Orthorhombic Mg2NbN3 from first principles

This crystal was built from Ca2PN3 (Cmce) by replacing Ca by Mg, then replacing P by Nb.

r2SCAN: meta-GGA DFT (VASP), gave the structure
HSE06: hybrid DFT (VASP), at the r2SCAN geometry
PBEsol: plane-wave DFT (VASP), relaxed for itself
PET-OMat-S: machine-learned potential, relaxed for itself

Computing times, on virtual CPUs of a shared Intel Xeon server
Method | k-points | One run
r2SCAN (VASP) | 5×5×2 | 3.2 min on 6 CPUs
PBEsol (VASP) | 5×5×2 | 4.7 min on 2 CPUs
SCAN+rVV10 (VASP) | 5×5×2 | 4.1 min on 6 CPUs
DSH (VASP) | 3×3×1 | 5.8 min on 12 CPUs
HSE06 (VASP) | 3×3×1 | 3.6 min on 12 CPUs
PET-OMat-S | n/a | under 1 s on 1 CPU
One run is the wall time to compute the 24-atom cell from scratch, at fixed geometry with those k-points, plus any analysis of its bands, orbitals and charges, which differs between methods. One run of DSH (VASP) leaves out the run for its permittivity.

A machine-learned potential finds that this structure, once disturbed, distorts and gains at least 87 meV per atom.

Orthorhombic, Cmce (No. 64), with a = 5.718 Å, b = 10.681 Å, c = 9.858 Å
N 8e (1/4, 0.1407, 1/4), 8f (0, 0.4165, 0.131), 8f (0, 0.3300, 0.475)
Nb 8f (0, 0.2368, 0.148)
Mg 8f (0, 0.4676, 0.333), 8f (0, 0.1086, 0.415)

Nb has 4 N at 1.84 to 2.03 Å.

Property | Method and value
Band gap (eV) | r2SCAN gives 1.79, HSE06 gives 2.44, PBEsol gives 1.43
Formation energy (eV/atom) | r2SCAN gives −0.951, PBEsol gives −0.839, PET-OMat-S gives −0.731
Volume per atom (Å³) | r2SCAN gives 12.54, PBEsol gives 12.41, PET-OMat-S gives 13.02
Harmonic-mean electron mass (m_e) | r2SCAN gives 0.822
Harmonic-mean hole mass (m_e) | r2SCAN gives 1.40, PBEsol gives 1.62

In r2SCAN the gap is direct; the valence edge is mainly N p; the conduction edge is mainly Nb d.

A sample of this composition has been made, with a cell that fits Fm-3m (Todd et al., 2021).

At 0 K, PET-OMat-S finds it unstable, with imaginary vibration at the zone centre (down to 158i cm⁻¹).